Relaxed structures: Fe2B

Hydrostatic pressure was applied to Fe2B. The atoms and the lattice relaxed at each pressure.

Fe2B (I4/mcm), spin-polarized, relaxed in HSE03:
{"group": "I4/mcm", "cell": {"a": 5.189, "c": 4.247}, "sites": [["B", "4a", 0, 0, 0.25], ["Fe", "8h", 0.1673, 0.3327, 0.5]]}

Fe2B (I4/mcm), at 4 GPa, spin-polarized, relaxed in r2SCAN:
{"group": "I4/mcm", "cell": {"a": 5.062, "c": 4.214}, "sites": [["B", "4a", 0, 0, 0.25], ["Fe", "8h", 0.1672, 0.3328, 0.5]]}

Fe2B (I4/mcm), at 4 GPa, spin-polarized, relaxed in PBEsol:
{"group": "I4/mcm", "cell": {"a": 4.961, "c": 4.128}, "sites": [["B", "4a", 0, 0, 0.25], ["Fe", "8h", 0.165, 0.335, 0.5]]}

Fe2B (I4/mcm), at 4 GPa, spin-polarized, relaxed in HSE06:
{"group": "I4/mcm", "cell": {"a": 5.099, "c": 4.275}, "sites": [["B", "4a", 0, 0, 0.25], ["Fe", "8h", 0.1656, 0.3344, 0.5]]}

Fe2B (I4/mcm), at 8 GPa, spin-polarized, relaxed in r2SCAN:
{"group": "I4/mcm", "cell": {"a": 5.038, "c": 4.19}, "sites": [["B", "4a", 0, 0, 0.25], ["Fe", "8h", 0.1669, 0.3331, 0.5]]}

Fe2B (I4/mcm), at 8 GPa, spin-polarized, relaxed in PBEsol:
{"group": "I4/mcm", "cell": {"a": 4.939, "c": 4.102}, "sites": [["B", "4a", 0, 0, 0.25], ["Fe", "8h", 0.1646, 0.3354, 0.5]]}

Fe2B (I4/mcm), at 8 GPa, spin-polarized, relaxed in HSE06:
{"group": "I4/mcm", "cell": {"a": 5.068, "c": 4.255}, "sites": [["B", "4a", 0, 0, 0.25], ["Fe", "8h", 0.1655, 0.3345, 0.5]]}

Fe2B (I4/mcm), at 16 GPa, spin-polarized, relaxed in r2SCAN:
{"group": "I4/mcm", "cell": {"a": 4.994, "c": 4.143}, "sites": [["B", "4a", 0, 0, 0.25], ["Fe", "8h", 0.1665, 0.3335, 0.5]]}

Fe2B (I4/mcm), at 16 GPa, spin-polarized, relaxed in PBEsol:
{"group": "I4/mcm", "cell": {"a": 4.902, "c": 4.056}, "sites": [["B", "4a", 0, 0, 0.25], ["Fe", "8h", 0.1638, 0.3362, 0.5]]}

Fe2B (I4/mcm), at 16 GPa, spin-polarized, relaxed in HSE03:
{"group": "I4/mcm", "cell": {"a": 5.018, "c": 4.214}, "sites": [["B", "4a", 0, 0, 0.25], ["Fe", "8h", 0.1655, 0.3345, 0.5]]}

Fe2B (I4/mcm), at 16 GPa, spin-polarized, relaxed in HSE06:
{"group": "I4/mcm", "cell": {"a": 5.017, "c": 4.216}, "sites": [["B", "4a", 0, 0, 0.25], ["Fe", "8h", 0.1653, 0.3347, 0.5]]}
